Crystal record: IrTeF (P3m1)

This crystal was modelled from IrSF (P3m1) by replacing S by Te.

The geometry is from HSE06+D3 (VASP, 520 eV cutoff) under symmetry constraints. Single-point runs followed with RPA@r2SCAN (VASP). Values from r2SCAN+D3(BJ) (VASP) follow a separate relaxation.

Computing times, on virtual CPUs of a shared AMD EPYC server
Method | k-points | One run
HSE06+D3 (VASP) | 5×5×3 | 7.5 min on 2 CPUs
r2SCAN+D3(BJ) (VASP) | 9×9×6 | 2 min on 1 CPU
SCAN+rVV10 (VASP) | 9×9×6 | 3.2 min on 1 CPU
r2SCAN+rVV10 (VASP) | 9×9×6 | 3.6 min on 1 CPU
DD-PBE0 (VASP) | 5×5×3 | 2.1 min on 2 CPUs
RPA@r2SCAN (VASP) | n/a | 25 min on 8 CPUs
One run is the wall time to compute the 3-atom cell from scratch, at fixed geometry with those k-points, plus any analysis of its bands, orbitals and charges, which differs between methods. One run of DD-PBE0 (VASP) leaves out the run for its permittivity. Semilocal runs correct the energies, forces and stresses of HSE06+D3 (VASP) for a coarse k-mesh, and a single run's time leaves them out. The RPA's time for a cell covers about twenty starts of its program, on the primitive cell and several k-meshes, which count as one run.

Spin-orbit coupling is left out of the properties listed below, though the crystal holds Ir and Te. The RPA's numerical error is about 5 meV per atom in a crystal with a clear gap and 15 in one without, or at times three times that, so it doesn't resolve smaller differences. HSE06+D3 (VASP): In tests on layered crystals, this functional mostly had a layer's own lattice within 1%, but put the layers 2 to 3% too far apart. The HSE06+D3 k-mesh is coarse, which can put its gap about 0.05 eV off.

The crystal is trigonal, P3m1 (No. 156), with a = 3.638 Å, c = 4.942 Å. Its sites are F 1c (2/3, 1/3, 0.749); Te 1b (1/3, 2/3, 0.254); Ir 1a (0, 0, 0.976).

Property | Method and value
Band gap (eV) | HSE06+D3 gives 1.54, r2SCAN+D3(BJ) gives 0.74
Formation energy (eV/atom) | r2SCAN+D3(BJ) gives −0.749, RPA@r2SCAN gives −0.582
Volume per atom (Å³) | HSE06+D3 gives 18.88, r2SCAN+D3(BJ) gives 18.53
Bulk modulus (GPa) | HSE06+D3 gives 47, r2SCAN+D3(BJ) gives 62
Harmonic-mean electron mass (m_e) | r2SCAN+D3(BJ) gives 0.985
Harmonic-mean hole mass (m_e) | r2SCAN+D3(BJ) gives 0.39

In HSE06+D3 the gap is indirect; the valence edge is mainly Ir d and Te p. Local-orbital LDA in the program SIESTA disagrees on the band gap, giving 0.00 eV. LDA in the program GPAW disagrees on the band gap, giving 0.21 eV.

At 0 K, rev-vdW-DF2 in the program VASP finds no imaginary vibration at the zone centre.